Crystal record: K3RuO4 (I4/mmm)

This crystal was built from K3OsO4 (I4/mmm) by replacing Os by Ru.

r2SCAN: meta-GGA DFT (VASP), gave the structure
MACE-MPA-0: machine-learned potential, relaxed for itself

Computing times, on virtual CPUs of a shared AMD EPYC server
Method | k-points | One run
r2SCAN (VASP) | 9×9×9 | not given
r2SCAN (GPAW) | 9×9×9 | 17 min on 8 CPUs
SCAN (VASP) | 9×9×9 | not given
HSE06 (VASP) | 5×5×5 | not given
MACE-MPA-0 | n/a | under 1 s on 1 CPU
One run is the wall time to compute the 8-atom cell from scratch, at fixed geometry with those k-points, plus any analysis of its bands, orbitals and charges, which differs between methods.

A machine-learned potential finds that this structure, once disturbed, distorts and gains at least 7 meV per atom. r2SCAN tends to overstate a metal's moments. The density of states is a broadened average over interpolated bands, and can be 20% or more from the value at the Fermi level itself. The spins were started parallel, and another order may lie lower. A review of the runs doubts the band gap from HSE06 (VASP), as the run may have ended in a false, metastable or unconverged electronic or spin state.

The crystal is tetragonal, I4/mmm (No. 139), with a = 6.315 Å, c = 7.003 Å. Its sites are O 8h (0.295, 0.295, 0); K 2a (0, 0, 0), 4d (0, 1/2, 1/4); Ru 2b (0, 0, 1/2).

Property | r2SCAN | MACE-MPA-0
Formation energy (eV/atom) | −1.409 | n/a
Spin moment per atom (μB) | 0.12 | n/a
Volume per atom (Å³) | 17.46 | 18.43
Bulk modulus (GPa) | n/a | 36
Density of states at E_F (states/eV per atom) | 0.62 | n/a

It has no band gap in r2SCAN, and the states at the Fermi level are mainly Ru d and O p. PBEsol+DMFT in the program w2dynamics has no result, as its Monte Carlo chains stayed in different states.

At 0 K, MACE-MPA-0 finds it unstable, with imaginary vibration at the zone centre (down to 121i cm⁻¹).